Relaxed structures: Hf3ZrSe3Te5

In Hf3ZrSe3Te5, one Te atom in 20 (site 1 of 5) was replaced by Cl, I or Bi. All runs used one cell of 48 atoms, in which the atoms and the lattice relaxed.

Hf3ZrSe3Te5 (P3m1), relaxed in rVV10:
{"group": "P3m1", "cell": {"a": 3.928, "c": 26.329}, "sites": [["Hf", "1a", 0, 0, 0.2521], ["Hf", "1a", 0, 0, 0.4965], ["Hf", "1a", 0, 0, 0.7593], ["Se", "1c", "2/3", "1/3", 0.0633], ["Se", "1c", "2/3", "1/3", 0.3084], ["Se", "1c", "2/3", "1/3", 0.8156], ["Te", "1b", "1/3", "2/3", 0.1817], ["Te", "1b", "1/3", "2/3", 0.4275], ["Te", "1b", "1/3", "2/3", 0.689], ["Te", "1b", "1/3", "2/3", 0.9347], ["Te", "1c", "2/3", "1/3", 0.5654], ["Zr", "1a", 0, 0, 0.0065]]}

Hf3ZrSe3Te5 (P3m1), relaxed in HSE06+D3(BJ):
{"group": "P3m1", "cell": {"a": 3.823, "c": 25.164}, "sites": [["Hf", "1a", 0, 0, 0.2519], ["Hf", "1a", 0, 0, 0.4974], ["Hf", "1a", 0, 0, 0.7585], ["Se", "1b", "1/3", "2/3", 0.0651], ["Se", "1b", "1/3", "2/3", 0.3108], ["Se", "1b", "1/3", "2/3", 0.8173], ["Te", "1b", "1/3", "2/3", 0.5686], ["Te", "1c", "2/3", "1/3", 0.1796], ["Te", "1c", "2/3", "1/3", 0.4262], ["Te", "1c", "2/3", "1/3", 0.6861], ["Te", "1c", "2/3", "1/3", 0.9326], ["Zr", "1a", 0, 0, 0.0059]]}

Cl substituting for Te (site 1 of 5) in Hf3ZrSe3Te5 (P3m1), 1 in 20, relaxed in r2SCAN+D3(BJ):
{"group": "P3m1", "cell": {"a": 7.76, "c": 26.299}, "sites": [["Cl", "1a", 0, 0, 0.051], ["Hf", "1b", "1/3", "2/3", 0.2405], ["Hf", "1b", "1/3", "2/3", 0.5034], ["Hf", "1b", "1/3", "2/3", 0.7483], ["Hf", "3d", 0.3332, 0.1666, 0.2408], ["Hf", "3d", 0.3333, 0.1666, 0.7483], ["Hf", "3d", 0.3333, 0.1667, 0.5034], ["Se", "1c", "2/3", "1/3", 0.1855], ["Se", "1c", "2/3", "1/3", 0.693], ["Se", "1c", "2/3", "1/3", 0.9379], ["Se", "3d", 0.1655, 0.331, 0.9386], ["Se", "3d", 0.1663, 0.3327, 0.1851], ["Se", "3d", 0.1667, 0.3334, 0.6929], ["Te", "1a", 0, 0, 0.31], ["Te", "1a", 0, 0, 0.5713], ["Te", "1a", 0, 0, 0.8175], ["Te", "1c", "2/3", "1/3", 0.4356], ["Te", "3d", 0.0001, 0.5, 0.8174], ["Te", "3d", 0.0004, 0.5002, 0.3098], ["Te", "3d", 0.1667, 0.3334, 0.4356], ["Te", "3d", 0.5, 0, 0.5713], ["Te", "3d", 0.5008, 0.0016, 0.0656], ["Zr", "1b", "1/3", "2/3", 0.9948], ["Zr", "3d", 0.3381, 0.1691, 0.9949]]}

Cl substituting for Te (site 1 of 5) in Hf3ZrSe3Te5 (P3m1), 1 in 20, relaxed in rVV10:
{"group": "P3m1", "cell": {"a": 7.826, "c": 26.339}, "sites": [["Cl", "1a", 0, 0, 0.052], ["Hf", "1b", "1/3", "2/3", 0.24], ["Hf", "1b", "1/3", "2/3", 0.5035], ["Hf", "1b", "1/3", "2/3", 0.7484], ["Hf", "3d", 0.3331, 0.1665, 0.2403], ["Hf", "3d", 0.3333, 0.1666, 0.7484], ["Hf", "3d", 0.3333, 0.1667, 0.5035], ["Se", "1c", "2/3", "1/3", 0.1839], ["Se", "1c", "2/3", "1/3", 0.6919], ["Se", "1c", "2/3", "1/3", 0.9369], ["Se", "3d", 0.1655, 0.3311, 0.9376], ["Se", "3d", 0.1663, 0.3325, 0.1835], ["Se", "3d", 0.1667, 0.3334, 0.6919], ["Te", "1a", 0, 0, 0.3109], ["Te", "1a", 0, 0, 0.5728], ["Te", "1a", 0, 0, 0.819], ["Te", "1c", "2/3", "1/3", 0.4343], ["Te", "3d", 0.0001, 0.5, 0.819], ["Te", "3d", 0.0004, 0.5002, 0.3107], ["Te", "3d", 0.1667, 0.3334, 0.4343], ["Te", "3d", 0.5, 0.0001, 0.5728], ["Te", "3d", 0.5007, 0.0014, 0.0669], ["Zr", "1b", "1/3", "2/3", 0.9947], ["Zr", "3d", 0.3382, 0.1691, 0.995]]}

Cl substituting for Te (site 1 of 5) in Hf3ZrSe3Te5 (P3m1), 1 in 20, relaxed in HSE06+D3(BJ):
{"group": "P3m1", "cell": {"a": 7.611, "c": 25.184}, "sites": [["Cl", "1a", 0, 0, 0.0545], ["Hf", "1b", "1/3", "2/3", 0.2412], ["Hf", "1b", "1/3", "2/3", 0.5026], ["Hf", "1b", "1/3", "2/3", 0.7484], ["Hf", "3d", 0.333, 0.1665, 0.2416], ["Hf", "3d", 0.3333, 0.1666, 0.7484], ["Hf", "3d", 0.3333, 0.1667, 0.5026], ["Se", "1c", "2/3", "1/3", 0.1826], ["Se", "1c", "2/3", "1/3", 0.6893], ["Se", "1c", "2/3", "1/3", 0.9351], ["Se", "3d", 0.1652, 0.3305, 0.9355], ["Se", "3d", 0.1661, 0.3322, 0.182], ["Se", "3d", 0.1667, 0.3334, 0.6893], ["Te", "1a", 0, 0, 0.3143], ["Te", "1a", 0, 0, 0.5741], ["Te", "1a", 0, 0, 0.8209], ["Te", "1c", "2/3", "1/3", 0.4311], ["Te", "3d", 0.0001, 0.5, 0.8209], ["Te", "3d", 0.0006, 0.5003, 0.3139], ["Te", "3d", 0.1667, 0.3334, 0.4312], ["Te", "3d", 0.5, 0.0001, 0.5741], ["Te", "3d", 0.5008, 0.0015, 0.0689], ["Zr", "1b", "1/3", "2/3", 0.9951], ["Zr", "3d", 0.3372, 0.1686, 0.9952]]}

I substituting for Te (site 1 of 5) in Hf3ZrSe3Te5 (P3m1), 1 in 20, relaxed in r2SCAN+D3(BJ):
{"group": "P3m1", "cell": {"a": 7.782, "c": 26.33}, "sites": [["Hf", "1b", "1/3", "2/3", 0.2416], ["Hf", "1b", "1/3", "2/3", 0.5035], ["Hf", "1b", "1/3", "2/3", 0.7477], ["Hf", "3d", 0.3332, 0.1666, 0.7477], ["Hf", "3d", 0.3333, 0.1667, 0.5035], ["Hf", "3d", 0.3335, 0.1668, 0.2415], ["I", "1a", 0, 0, 0.0654], ["Se", "1c", "2/3", "1/3", 0.1862], ["Se", "1c", "2/3", "1/3", 0.6927], ["Se", "1c", "2/3", "1/3", 0.9353], ["Se", "3d", 0.1651, 0.3302, 0.9379], ["Se", "3d", 0.1667, 0.3333, 0.6926], ["Se", "3d", 0.1668, 0.3336, 0.1862], ["Te", "1a", 0, 0, 0.3103], ["Te", "1a", 0, 0, 0.571], ["Te", "1a", 0, 0, 0.8166], ["Te", "1c", "2/3", "1/3", 0.4359], ["Te", "3d", 0.0002, 0.5001, 0.8166], ["Te", "3d", "1/6", 0.3333, 0.4359], ["Te", "3d", 0.5, 0, 0.571], ["Te", "3d", 0.5, 0, 0.3103], ["Te", "3d", 0.5005, 0.0011, 0.0639], ["Zr", "1b", "1/3", "2/3", 0.9933], ["Zr", "3d", 0.342, 0.171, 0.9931]]}

I substituting for Te (site 1 of 5) in Hf3ZrSe3Te5 (P3m1), 1 in 20, relaxed in rVV10:
{"group": "P3m1", "cell": {"a": 7.856, "c": 26.347}, "sites": [["Hf", "1b", "1/3", "2/3", 0.2413], ["Hf", "1b", "1/3", "2/3", 0.5035], ["Hf", "1b", "1/3", "2/3", 0.7477], ["Hf", "3d", 0.3332, 0.1666, 0.7478], ["Hf", "3d", 0.3333, 0.1667, 0.5035], ["Hf", "3d", 0.3335, 0.1667, 0.2411], ["I", "1a", 0, 0, 0.0665], ["Se", "1c", "2/3", "1/3", 0.1846], ["Se", "1c", "2/3", "1/3", 0.6916], ["Se", "1c", "2/3", "1/3", 0.9342], ["Se", "3d", 0.1651, 0.3302, 0.9369], ["Se", "3d", 0.1667, 0.3333, 0.6915], ["Se", "3d", 0.1669, 0.3338, 0.1847], ["Te", "1a", 0, 0, 0.3112], ["Te", "1a", 0, 0, 0.5725], ["Te", "1a", 0, 0, 0.8181], ["Te", "1c", "2/3", "1/3", 0.4346], ["Te", "3d", 0.0003, 0.5002, 0.8181], ["Te", "3d", 0.1667, 0.3333, 0.4346], ["Te", "3d", 0.5, 0, 0.5725], ["Te", "3d", 0.5001, 0.0001, 0.3113], ["Te", "3d", 0.5005, 0.0009, 0.0652], ["Zr", "1b", "1/3", "2/3", 0.9933], ["Zr", "3d", 0.3423, 0.1712, 0.9931]]}

I substituting for Te (site 1 of 5) in Hf3ZrSe3Te5 (P3m1), 1 in 20, relaxed in HSE06+D3(BJ):
{"group": "P3m1", "cell": {"a": 7.633, "c": 25.209}, "sites": [["Hf", "1b", "1/3", "2/3", 0.2425], ["Hf", "1b", "1/3", "2/3", 0.5027], ["Hf", "1b", "1/3", "2/3", 0.7477], ["Hf", "3d", 0.3332, 0.1666, 0.7478], ["Hf", "3d", 0.3333, 0.1667, 0.5027], ["Hf", "3d", 0.3335, 0.1668, 0.2422], ["I", "1a", 0, 0, 0.0683], ["Se", "1c", "2/3", "1/3", 0.183], ["Se", "1c", "2/3", "1/3", 0.689], ["Se", "1c", "2/3", "1/3", 0.9324], ["Se", "3d", 0.1652, 0.3304, 0.9348], ["Se", "3d", 0.1666, 0.3333, 0.689], ["Se", "3d", 0.1671, 0.3341, 0.1831], ["Te", "1a", 0, 0, 0.3144], ["Te", "1a", 0, 0, 0.5739], ["Te", "1a", 0, 0, 0.8202], ["Te", "1c", "2/3", "1/3", 0.4315], ["Te", "3d", 0.0004, 0.5002, 0.8201], ["Te", "3d", 0.1667, 0.3333, 0.4315], ["Te", "3d", 0.5, 0, 0.5738], ["Te", "3d", 0.5001, 0.0002, 0.3145], ["Te", "3d", 0.5005, 0.001, 0.0674], ["Zr", "1b", "1/3", "2/3", 0.9938], ["Zr", "3d", 0.3411, 0.1705, 0.9934]]}

Bi substituting for Te (site 1 of 5) in Hf3ZrSe3Te5 (P3m1), 1 in 20, relaxed in r2SCAN+D3(BJ):
{"group": "P3m1", "cell": {"a": 7.768, "c": 26.405}, "sites": [["Bi", "1a", 0, 0, 0.0706], ["Hf", "1b", "1/3", "2/3", 0.2415], ["Hf", "1b", "1/3", "2/3", 0.5035], ["Hf", "1b", "1/3", "2/3", 0.7474], ["Hf", "3d", "1/3", "1/6", 0.5035], ["Hf", "3d", 0.3333, 0.1667, 0.7474], ["Hf", "3d", 0.3337, 0.1668, 0.2419], ["Se", "1c", "2/3", "1/3", 0.1868], ["Se", "1c", "2/3", "1/3", 0.6923], ["Se", "1c", "2/3", "1/3", 0.9363], ["Se", "3d", 0.1664, 0.3328, 0.1869], ["Se", "3d", 0.1666, 0.3333, 0.6923], ["Se", "3d", 0.1673, 0.3346, 0.9368], ["Te", "1a", 0, 0, 0.3107], ["Te", "1a", 0, 0, 0.5711], ["Te", "1a", 0, 0, 0.8162], ["Te", "1c", "2/3", "1/3", 0.4361], ["Te", "3d", 0, 0.5, 0.5711], ["Te", "3d", 0.0001, 0.5001, 0.8162], ["Te", "3d", 0.0004, 0.5002, 0.3107], ["Te", "3d", 0.0008, 0.5004, 0.0636], ["Te", "3d", 0.1667, 0.3333, 0.4361], ["Zr", "1b", "1/3", "2/3", 0.9929], ["Zr", "3d", 0.3338, 0.1669, 0.9916]]}

Bi substituting for Te (site 1 of 5) in Hf3ZrSe3Te5 (P3m1), 1 in 20, relaxed in rVV10:
{"group": "P3m1", "cell": {"a": 7.833, "c": 26.466}, "sites": [["Bi", "1a", 0, 0, 0.072], ["Hf", "1b", "1/3", "2/3", 0.2412], ["Hf", "1b", "1/3", "2/3", 0.5037], ["Hf", "1b", "1/3", "2/3", 0.7473], ["Hf", "3d", 0.3333, 0.1667, 0.7474], ["Hf", "3d", 0.3333, 0.1667, 0.5037], ["Hf", "3d", 0.3339, 0.167, 0.2419], ["Se", "1c", "2/3", "1/3", 0.1854], ["Se", "1c", "2/3", "1/3", 0.6912], ["Se", "1c", "2/3", "1/3", 0.9348], ["Se", "3d", 0.1662, 0.3324, 0.1855], ["Se", "3d", 0.1666, 0.3332, 0.6911], ["Se", "3d", 0.1673, 0.3345, 0.9357], ["Te", "1a", 0, 0, 0.3119], ["Te", "1a", 0, 0, 0.5726], ["Te", "1a", 0, 0, 0.8176], ["Te", "1c", "2/3", "1/3", 0.4349], ["Te", "3d", 0.0002, 0.5001, 0.8175], ["Te", "3d", 0.0006, 0.5003, 0.0646], ["Te", "3d", 0.0006, 0.5003, 0.3119], ["Te", "3d", 0.1667, 0.3333, 0.4349], ["Te", "3d", 0.5, 0, 0.5726], ["Zr", "1b", "1/3", "2/3", 0.9927], ["Zr", "3d", 0.3345, 0.1673, 0.9913]]}

Bi substituting for Te (site 1 of 5) in Hf3ZrSe3Te5 (P3m1), 1 in 20, relaxed in HSE06+D3(BJ):
{"group": "P3m1", "cell": {"a": 7.616, "c": 25.283}, "sites": [["Bi", "1a", 0, 0, 0.074], ["Hf", "1b", "1/3", "2/3", 0.2422], ["Hf", "1b", "1/3", "2/3", 0.5028], ["Hf", "1b", "1/3", "2/3", 0.7474], ["Hf", "3d", 0.3333, 0.1667, 0.7475], ["Hf", "3d", 0.3333, 0.1667, 0.5027], ["Hf", "3d", 0.3339, 0.1669, 0.2427], ["Se", "1c", "2/3", "1/3", 0.1836], ["Se", "1c", "2/3", "1/3", 0.6886], ["Se", "1c", "2/3", "1/3", 0.9333], ["Se", "3d", 0.1663, 0.3326, 0.1838], ["Se", "3d", 0.1666, 0.3332, 0.6886], ["Se", "3d", 0.1674, 0.3349, 0.9338], ["Te", "1a", 0, 0, 0.3148], ["Te", "1a", 0, 0, 0.574], ["Te", "1a", 0, 0, 0.8198], ["Te", "1c", "2/3", "1/3", 0.4316], ["Te", "3d", 0, 0.5, 0.574], ["Te", "3d", 0.0002, 0.5001, 0.8197], ["Te", "3d", 0.0005, 0.5003, 0.067], ["Te", "3d", 0.0006, 0.5003, 0.3149], ["Te", "3d", 0.1666, 0.3333, 0.4316], ["Zr", "1b", "1/3", "2/3", 0.9932], ["Zr", "3d", 0.334, 0.167, 0.9919]]}
